Relaxed structures: Lu2Si2O7

Films of Lu2Si2O7 with (110) faces were cut to different thicknesses. Each has the bulk's composition, and bare surfaces. Indices refer to the conventional cell of the ordered crystal (C2/m). The in-plane lattice was held at the bulk's, and all atoms relaxed.

The (110) surface of Lu2Si2O7 (C2/m), 5.3 Å film, relaxed in PBEsol:
11
Lattice="4.7339 0.0001 0 -0.704 5.5043 0 0 0 17.1101" pbc="T T F"
O 1.512 1.149 6.505
O 3.223 3.378 6.515
Lu -0.046 4.792 7.042
Si 2.284 2.319 7.318
O 1.186 3.373 8.064
O 3.071 1.563 8.555
O -0.482 5.256 9.046
Si 3.858 0.807 9.792
Lu 0.75 3.838 10.068
O -0.104 1.976 10.605
O 2.216 5.251 10.595

The (110) surface of Lu2Si2O7 (C2/m), 10.6 Å film, relaxed in PBEsol:
22
Lattice="4.7339 0.0001 0 -0.704 5.5043 0 0 0 22.3881" pbc="T T F"
O 3.166 3.41 6.429
O 1.613 1.08 6.688
Lu -0.061 4.74 7.068
Si 2.312 2.381 7.349
O 1.171 3.366 8.09
O 3.277 1.865 8.605
O 3.98 5.101 9.014
Si 3.789 0.786 9.717
Lu 0.657 3.715 10.192
O 2.536 0.091 10.497
O -0.013 1.685 10.724
O 2.126 3.003 11.664
O -0.424 4.597 11.891
Lu 1.455 0.972 12.196
Si 3.057 3.901 12.671
O 2.162 5.091 13.374
O 3.569 2.822 13.783
O 0.942 1.321 14.298
Si -0.199 2.307 15.039
Lu 1.47 5.451 15.32
O 0.5 3.608 15.7
O 3.68 1.277 15.959

The (110) surface of Lu2Si2O7 (C2/m), 15.8 Å film, relaxed in PBEsol:
33
Lattice="4.7339 0.0001 0 -0.704 5.5043 0 0 0 27.666" pbc="T T F"
O 3.15 3.401 6.429
O 1.59 1.076 6.679
Lu -0.078 4.734 7.062
Si 2.292 2.372 7.346
O 1.155 3.362 8.088
O 3.247 1.852 8.606
O 3.976 5.103 9.008
Si 3.787 0.787 9.72
Lu 0.675 3.724 10.191
O 2.536 0.093 10.511
O -0.019 1.71 10.708
O 2.104 2.998 11.77
O -0.486 4.655 11.79
Lu 1.416 0.958 12.212
Si 3.043 3.999 12.666
O 2.11 5.139 13.382
O 3.775 3.125 13.833
O 0.706 1.111 14.284
Si -0.227 2.251 15
Lu 1.401 5.292 15.454
O 3.302 1.595 15.876
O 0.713 3.252 15.896
O 2.835 4.54 16.958
O 0.985 0.652 17.155
Lu 2.141 2.526 17.475
Si 3.764 5.463 17.946
O 3.575 1.147 18.658
O -0.43 4.398 19.06
O 1.661 2.888 19.578
Si 0.524 3.878 20.32
Lu 2.895 1.516 20.604
O 1.227 5.174 20.987
O -0.334 2.849 21.238
